Relaxed structures: Mg3HfNi4

Films of Mg3HfNi4 with (110) faces were cut to different thicknesses. Each has the bulk's composition, and bare surfaces. The in-plane lattice was held at the bulk's, and all atoms relaxed.

Mg3HfNi4 (P4/mmm), relaxed in PBEsol:
{"group": "P4/mmm", "cell": {"a": 3.105, "c": 11.88}, "sites": [["Hf", "1b", 0, 0, 0.5], ["Mg", "1a", 0, 0, 0], ["Mg", "2g", 0, 0, 0.2438], ["Ni", "2h", 0.5, 0.5, 0.1214], ["Ni", "2h", 0.5, 0.5, 0.3774]]}

The (110) surface of Mg3HfNi4 (P4/mmm), 4.3 Å film, relaxed in r2SCAN:
16
Lattice="11.9354 0 0 0 4.4009 0 0 0 15.1717" pbc="T T F"
Mg 0 2.2 6.018
Mg 2.918 2.2 6.36
Hf 5.968 2.2 6.422
Mg 9.017 2.2 6.36
Ni 4.534 0 6.762
Ni 7.401 0 6.762
Ni 1.242 0 6.934
Ni 10.693 0 6.934
Ni 1.242 2.2 8.238
Ni 10.693 2.2 8.238
Ni 4.534 2.2 8.41
Ni 7.401 2.2 8.41
Hf 5.968 0 8.75
Mg 2.918 0 8.811
Mg 9.017 0 8.811
Mg 0 0 9.154

The (110) surface of Mg3HfNi4 (P4/mmm), 4.3 Å film, relaxed in PBEsol:
16
Lattice="11.8878 0 0 0 4.389 0 0 0 15.1717" pbc="T T F"
Mg 0 2.195 6.014
Mg 2.911 2.195 6.35
Hf 5.944 2.195 6.424
Mg 8.977 2.195 6.35
Ni 4.521 0 6.766
Ni 7.367 0 6.766
Ni 1.241 0 6.938
Ni 10.647 0 6.938
Ni 1.241 2.195 8.234
Ni 10.647 2.195 8.234
Ni 4.521 2.195 8.406
Ni 7.367 2.195 8.406
Hf 5.944 0 8.747
Mg 2.911 0 8.821
Mg 8.977 0 8.821
Mg 0 0 9.158

The (110) surface of Mg3HfNi4 (P4/mmm), 6.5 Å film, relaxed in r2SCAN:
24
Lattice="11.9354 0 0 0 4.4009 0 0 0 17.3434" pbc="T T F"
Mg 0 2.2 6.428
Mg 2.925 2.2 6.416
Hf 5.968 2.2 6.404
Mg 9.01 2.2 6.416
Ni 4.509 0 6.639
Ni 7.426 0 6.639
Ni 1.447 0 6.665
Ni 10.489 0 6.665
Mg 0 0 8.672
Mg 2.933 0 8.672
Hf 5.968 0 8.672
Mg 9.003 0 8.672
Ni 1.462 2.2 8.672
Ni 4.557 2.2 8.672
Ni 7.378 2.2 8.672
Ni 10.473 2.2 8.672
Ni 1.447 0 10.678
Ni 4.509 0 10.705
Ni 7.426 0 10.705
Ni 10.489 0 10.678
Mg 0 2.2 10.915
Mg 2.925 2.2 10.927
Hf 5.968 2.2 10.94
Mg 9.01 2.2 10.927

The (110) surface of Mg3HfNi4 (P4/mmm), 6.5 Å film, relaxed in PBEsol:
24
Lattice="11.8878 0 0 0 4.389 0 0 0 17.3434" pbc="T T F"
Mg 0 2.195 6.428
Mg 2.913 2.195 6.408
Hf 5.944 2.195 6.429
Mg 8.975 2.195 6.408
Ni 4.495 0 6.64
Ni 7.392 0 6.64
Ni 1.443 0 6.667
Ni 10.444 0 6.667
Mg 0 0 8.672
Mg 2.926 0 8.672
Hf 5.944 0 8.672
Mg 8.962 0 8.672
Ni 1.464 2.195 8.672
Ni 4.539 2.195 8.672
Ni 7.349 2.195 8.672
Ni 10.424 2.195 8.672
Ni 1.443 0 10.676
Ni 4.495 0 10.703
Ni 7.392 0 10.703
Ni 10.444 0 10.676
Mg 0 2.195 10.915
Mg 2.913 2.195 10.936
Hf 5.944 2.195 10.915
Mg 8.975 2.195 10.936

The (110) surface of Mg3HfNi4 (P4/mmm), 8.7 Å film, relaxed in r2SCAN:
32
Lattice="11.9354 0 0 0 4.4009 0 0 0 19.5151" pbc="T T F"
Mg 0 2.2 6.316
Mg 2.914 2.2 6.306
Hf 5.968 2.2 6.343
Mg 9.021 2.2 6.306
Ni 4.468 0 6.658
Ni 7.467 0 6.658
Ni 1.443 0 6.766
Ni 10.492 0 6.766
Ni 1.462 2.2 8.475
Ni 4.537 2.2 8.47
Ni 7.398 2.2 8.47
Ni 10.473 2.2 8.475
Hf 5.968 0 8.655
Mg 0 0 8.819
Mg 2.93 0 8.784
Mg 9.005 0 8.784
Mg 0 2.2 10.696
Mg 2.93 2.2 10.731
Mg 9.005 2.2 10.731
Hf 5.968 2.2 10.86
Ni 1.462 0 11.04
Ni 4.537 0 11.045
Ni 7.398 0 11.045
Ni 10.473 0 11.04
Ni 1.443 2.2 12.75
Ni 10.492 2.2 12.75
Ni 4.468 2.2 12.857
Ni 7.467 2.2 12.857
Mg 0 0 13.199
Mg 2.914 0 13.209
Hf 5.968 0 13.172
Mg 9.021 0 13.209

The (110) surface of Mg3HfNi4 (P4/mmm), 8.7 Å film, relaxed in PBEsol:
32
Lattice="11.8878 0 0 0 4.389 0 0 0 19.5151" pbc="T T F"
Mg 0 2.195 6.278
Mg 2.907 2.195 6.288
Mg 8.981 2.195 6.288
Hf 5.944 2.195 6.363
Ni 4.455 0 6.673
Ni 7.433 0 6.673
Ni 1.426 0 6.779
Ni 10.461 0 6.779
Ni 1.452 2.195 8.436
Ni 10.436 2.195 8.436
Ni 4.518 2.195 8.463
Ni 7.37 2.195 8.463
Hf 5.944 0 8.666
Mg 0 0 8.84
Mg 2.916 0 8.794
Mg 8.971 0 8.794
Mg 0 2.195 10.676
Mg 2.916 2.195 10.721
Mg 8.971 2.195 10.721
Hf 5.944 2.195 10.849
Ni 1.452 0 11.079
Ni 4.518 0 11.052
Ni 7.37 0 11.052
Ni 10.436 0 11.079
Ni 1.426 2.195 12.737
Ni 10.461 2.195 12.737
Ni 4.455 2.195 12.842
Ni 7.433 2.195 12.842
Mg 0 0 13.237
Mg 2.907 0 13.227
Hf 5.944 0 13.152
Mg 8.981 0 13.227

The (110) surface of Mg3HfNi4 (P4/mmm), 10.9 Å film, relaxed in r2SCAN:
40
Lattice="11.9354 0 0 0 4.4009 0 0 0 21.6868" pbc="T T F"
Hf 5.968 2.2 6.322
Mg 0 2.2 6.389
Mg 2.908 2.2 6.354
Mg 9.028 2.2 6.354
Ni 4.482 0 6.608
Ni 7.453 0 6.608
Ni 1.417 0 6.722
Ni 10.518 0 6.722
Ni 4.544 2.2 8.515
Ni 7.391 2.2 8.515
Hf 5.968 0 8.601
Ni 1.461 2.2 8.598
Ni 10.474 2.2 8.598
Mg 2.941 0 8.709
Mg 8.994 0 8.709
Mg 0 0 8.768
Ni 1.49 0 10.843
Ni 4.532 0 10.843
Ni 7.403 0 10.843
Ni 10.446 0 10.843
Mg 0 2.2 10.843
Mg 2.926 2.2 10.843
Hf 5.968 2.2 10.843
Mg 9.009 2.2 10.843
Mg 0 0 12.918
Mg 2.941 0 12.978
Mg 8.994 0 12.978
Hf 5.968 0 13.086
Ni 1.461 2.2 13.088
Ni 10.474 2.2 13.088
Ni 4.544 2.2 13.171
Ni 7.391 2.2 13.171
Ni 1.417 0 14.965
Ni 10.518 0 14.965
Ni 4.482 0 15.079
Ni 7.453 0 15.079
Mg 0 2.2 15.297
Mg 2.908 2.2 15.332
Mg 9.028 2.2 15.332
Hf 5.968 2.2 15.364

The (110) surface of Mg3HfNi4 (P4/mmm), 10.9 Å film, relaxed in PBEsol:
40
Lattice="11.8878 0 0 0 4.389 0 0 0 21.6868" pbc="T T F"
Mg 2.898 2.195 6.348
Hf 5.944 2.195 6.347
Mg 8.99 2.195 6.348
Mg 0 2.195 6.375
Ni 4.473 0 6.618
Ni 7.415 0 6.618
Ni 1.404 0 6.73
Ni 10.484 0 6.73
Ni 4.53 2.195 8.518
Ni 7.358 2.195 8.518
Hf 5.944 0 8.613
Ni 1.457 2.195 8.586
Ni 10.43 2.195 8.586
Mg 2.933 0 8.71
Mg 8.954 0 8.71
Mg 0 0 8.78
Ni 1.494 0 10.843
Ni 4.52 0 10.843
Ni 7.368 0 10.843
Ni 10.394 0 10.843
Mg 0 2.195 10.843
Mg 2.916 2.195 10.843
Hf 5.944 2.195 10.843
Mg 8.971 2.195 10.843
Mg 0 0 12.907
Mg 2.933 0 12.976
Mg 8.954 0 12.976
Hf 5.944 0 13.074
Ni 1.457 2.195 13.1
Ni 10.43 2.195 13.1
Ni 4.53 2.195 13.169
Ni 7.358 2.195 13.169
Ni 1.404 0 14.957
Ni 10.484 0 14.957
Ni 4.473 0 15.069
Ni 7.415 0 15.069
Mg 0 2.195 15.312
Mg 2.898 2.195 15.338
Hf 5.944 2.195 15.34
Mg 8.99 2.195 15.338
